Relaxed structures: YAs

Films of YAs with (001) faces were cut to different thicknesses. Each has the bulk's composition, and bare surfaces. The in-plane lattice was held at the bulk's, and all atoms relaxed.

The (001) surface of YAs (Fm-3m), 5.7 Å film, relaxed in r2SCAN (VASP):
4
Lattice="4.1189 0 0 0 4.1189 0 0 0 15.8732" pbc="T T F"
As 0 0 6.405
Y 2.059 2.059 6.604
Y 0 0 9.27
As 2.059 2.059 9.468

The (001) surface of YAs (Fm-3m), 5.7 Å film, relaxed in PBEsol (GPAW):
4
Lattice="4.0627 0 0 0 4.0627 0 0 0 15.8732" pbc="T T F"
As 0 0 6.416
Y 2.031 2.031 6.618
Y 0 0 9.255
As 2.031 2.031 9.457

The (001) surface of YAs (Fm-3m), 11.5 Å film, relaxed in r2SCAN (VASP):
8
Lattice="4.1189 0 0 0 4.1189 0 0 0 21.6196" pbc="T T F"
As 0 0 6.382
Y 2.059 2.059 6.546
Y 0 0 9.334
As 2.059 2.059 9.374
As 0 0 12.245
Y 2.059 2.059 12.286
Y 0 0 15.074
As 2.059 2.059 15.238

The (001) surface of YAs (Fm-3m), 11.5 Å film, relaxed in PBEsol (GPAW):
8
Lattice="4.0627 0 0 0 4.0627 0 0 0 21.6196" pbc="T T F"
As 0 0 6.426
Y 2.031 2.031 6.601
Y 0 0 9.356
As 2.031 2.031 9.396
As 0 0 12.224
Y 2.031 2.031 12.264
Y 0 0 15.018
As 2.031 2.031 15.194

The (001) surface of YAs (Fm-3m), 17.2 Å film, relaxed in r2SCAN (VASP):
12
Lattice="4.1189 0 0 0 4.1189 0 0 0 27.3659" pbc="T T F"
As 0 0 6.347
Y 2.059 2.059 6.508
Y 0 0 9.305
As 2.059 2.059 9.331
As 0 0 12.219
Y 2.059 2.059 12.236
Y 0 0 15.13
As 2.059 2.059 15.146
As 0 0 18.035
Y 2.059 2.059 18.061
Y 0 0 20.858
As 2.059 2.059 21.019

The (001) surface of YAs (Fm-3m), 17.2 Å film, relaxed in PBEsol (GPAW):
12
Lattice="4.0627 0 0 0 4.0627 0 0 0 27.3659" pbc="T T F"
As 0 0 6.425
Y 2.031 2.031 6.597
Y 0 0 9.364
As 2.031 2.031 9.385
As 0 0 12.235
Y 2.031 2.031 12.256
Y 0 0 15.11
As 2.031 2.031 15.131
As 0 0 17.981
Y 2.031 2.031 18.002
Y 0 0 20.769
As 2.031 2.031 20.941

The (001) surface of YAs (Fm-3m), 23.0 Å film, relaxed in r2SCAN (VASP):
16
Lattice="4.1189 0 0 0 4.1189 0 0 0 33.1123" pbc="T T F"
As 0 0 6.304
Y 2.059 2.059 6.465
Y 0 0 9.266
As 2.059 2.059 9.287
As 0 0 12.179
Y 2.059 2.059 12.196
Y 0 0 15.099
As 2.059 2.059 15.101
As 0 0 18.011
Y 2.059 2.059 18.014
Y 0 0 20.917
As 2.059 2.059 20.933
As 0 0 23.826
Y 2.059 2.059 23.846
Y 0 0 26.648
As 2.059 2.059 26.808

The (001) surface of YAs (Fm-3m), 23.0 Å film, relaxed in PBEsol (GPAW):
16
Lattice="4.0627 0 0 0 4.0627 0 0 0 33.1123" pbc="T T F"
As 0 0 6.421
Y 2.031 2.031 6.595
Y 0 0 9.365
As 2.031 2.031 9.382
As 0 0 12.235
Y 2.031 2.031 12.255
Y 0 0 15.118
As 2.031 2.031 15.122
As 0 0 17.991
Y 2.031 2.031 17.995
Y 0 0 20.858
As 2.031 2.031 20.878
As 0 0 23.731
Y 2.031 2.031 23.747
Y 0 0 26.517
As 2.031 2.031 26.691
